Relaxed structures: K3CO3F

Biaxial strain was applied to K3CO3F in the (10-10) plane. Positive strain is tensile. Indices refer to the conventional cell of the ordered crystal (R-3c). The atoms and the rest of the lattice relaxed, so that the only stress is the imposed one.

K3CO3F (R-3c), relaxed in PBE (Quantum ESPRESSO):
{"group": "R-3c", "cell": {"a": 7.57, "c": 16.412}, "sites": [["C", "6a", 0, 0, 0.25], ["F", "6b", 0, 0, 0], ["K", "18e", 0, 0.4242, 0.25], ["O", "18e", 0, 0.1722, 0.75]]}

K3CO3F (R-3c), -2% biaxial strain in the (10-10) plane, relaxed in PBE (Quantum ESPRESSO):
{"group": "C2/c", "cell": {"a": 11.65, "b": 7.421, "c": 6.946, "beta": 117.67}, "sites": [["C", "4e", 0, 0.2537, 0.75], ["F", "4d", 0.25, 0.25, 0.5], ["K", "4e", 0, 0.1765, 0.25], ["K", "8f", 0.2114, 0.4608, 0.172], ["O", "4e", 0, 0.4293, 0.75], ["O", "8f", 0.0857, 0.1659, 0.9177]]}

K3CO3F (R-3c), -1% biaxial strain in the (10-10) plane, relaxed in PBE (Quantum ESPRESSO):
{"group": "C2/c", "cell": {"a": 11.717, "b": 7.496, "c": 6.974, "beta": 118.7}, "sites": [["C", "4e", 0, 0.2518, 0.75], ["F", "4d", 0.25, 0.25, 0.5], ["K", "4e", 0, 0.1756, 0.25], ["K", "8f", 0.2119, 0.4616, 0.1732], ["O", "4e", 0, 0.4257, 0.75], ["O", "8f", 0.0859, 0.1649, 0.9201]]}

K3CO3F (R-3c), +1% biaxial strain in the (10-10) plane, relaxed in PBE (Quantum ESPRESSO):
{"group": "C2/c", "cell": {"a": 11.861, "b": 7.648, "c": 7.038, "beta": 120.6}, "sites": [["C", "4e", 0, 0.2481, 0.75], ["F", "4d", 0.25, 0.25, 0.5], ["K", "4e", 0, 0.1723, 0.25], ["K", "8f", 0.2122, 0.4626, 0.1752], ["O", "4e", 0, 0.4186, 0.75], ["O", "8f", 0.0863, 0.1628, 0.9244]]}

K3CO3F (R-3c), +2% biaxial strain in the (10-10) plane, relaxed in PBE (Quantum ESPRESSO):
{"group": "C2/c", "cell": {"a": 11.936, "b": 7.723, "c": 7.074, "beta": 121.47}, "sites": [["C", "4e", 0, 0.2463, 0.75], ["F", "4d", 0.25, 0.25, 0.5], ["K", "4e", 0, 0.1702, 0.25], ["K", "8f", 0.2121, 0.463, 0.176], ["O", "4e", 0, 0.4152, 0.75], ["O", "8f", 0.0863, 0.1619, 0.9264]]}

K3CO3F (R-3c), +2% biaxial strain in the (10-10) plane, other dimensions held, relaxed in PBE (Quantum ESPRESSO):
{"group": "C2/c", "cell": {"a": 11.994, "b": 7.723, "c": 7.092, "beta": 120.57}, "sites": [["C", "4e", 0, 0.2477, 0.75], ["F", "4d", 0.25, 0.25, 0.5], ["K", "4e", 0, 0.1691, 0.25], ["K", "8f", 0.2107, 0.4608, 0.172], ["O", "4e", 0, 0.4167, 0.75], ["O", "8f", 0.0857, 0.1633, 0.9228]]}
